Crystal record: BaCaSnO4 (Cmc21)

BaCaSnO4 was built from Sr2SnO4 (Cmce) by replacing 50% of the Sr by Ba in an ordered pattern, then replacing Sr by Ca.

We optimised the atoms and lattice with plane-wave HSE06 in VASP, keeping the symmetry. We then ran G0W0@HSE06 (VASP) on the result. For comparison we relaxed it with r2SCAN (VASP).

Computing times, on virtual CPUs of a shared Intel Xeon server
Method | k-points | One run
HSE06 (VASP) | 3×3×3 | 13 min on 16 CPUs
r2SCAN (VASP) | 5×5×5 | 7.8 min on 2 CPUs
r2SCAN0 (VASP) | 3×3×3 | 6.8 min on 16 CPUs
G0W0@HSE06 (VASP) | 2×2×2 | 27 min on 16 CPUs
evGW0@r2SCAN (VASP) | 2×2×2 | 15 min on 16 CPUs
G0W0+BSE (VASP) | 4×4×4 | 19 min on 16 CPUs
One run is the wall time to compute the 14-atom cell from scratch, at fixed geometry with those k-points, plus any analysis of its bands, orbitals and charges, which differs between methods. Semilocal runs correct the energies, forces and stresses of HSE06 (VASP) for a coarse k-mesh, and a single run's time leaves them out. The time of a method with +BSE in its name includes its semilocal bands and screening, but not the run whose gap it borrows.

A machine-learned potential finds that this structure, once disturbed, distorts and gains at least 11 meV per atom. The G0W0@HSE06 k-mesh misses a band edge, which was reached by a step of 0.15 eV along the r2SCAN bands. The HSE06 k-mesh is coarse, which can put its gap about 0.05 eV off.

Property | HSE06 | G0W0@HSE06 | r2SCAN
Band gap (eV) | 4.25 | 4.97 | 3.27
Formation energy (eV/atom) | −2.417 | n/a | −2.605
Volume per atom (Å³) | 15.08 | n/a | 15.17
Harmonic-mean electron mass (m_e) | n/a | n/a | 0.428

In HSE06 the gap is indirect; the conduction edge is mainly Sn s and O s. The self-consistent evGW0@r2SCAN in the program VASP gives a band gap of 4.74 eV. Excitons were added by the Bethe-Salpeter equation (G0W0+BSE, in VASP), on r2SCAN bands moved rigidly to the gap of G0W0@HSE06. The equation's k-mesh and limited bands can put its refractive index 5% off, or 10% near the absorption edge. Too narrow a borrowed gap puts the excitons too low by as much, and an index too high. In G0W0+BSE, the mean refractive index at 589 nm is 1.96.

At 0 K, the machine-learned potential SevenNet-0 finds it unstable, with imaginary vibration at the zone centre (down to 142i cm⁻¹).

The crystal is orthorhombic (Cmc21). Its primitive cell in POSCAR format:
BaCaSnO4
1.0
2.8899 -6.2932 0
2.8899 6.2932 0
0 0 5.8059
O Ca Ba Sn
8 2 2 2
Direct
0.2599 0.2128 0.7344
0.7128 0.7599 0.2344
0.2401 0.2872 0.2344
0.7872 0.7401 0.7344
0.3344 0.6656 0.5804
0.6559 0.3441 0.457
0.1656 0.8344 0.0804
0.8441 0.1559 0.957
0.3521 0.6479 0.9892
0.1479 0.8521 0.4892
0.6498 0.3502 0.0053
0.8502 0.1498 0.5053
0.4968 0.5032 0.4993
0.0032 0.9968 0.9993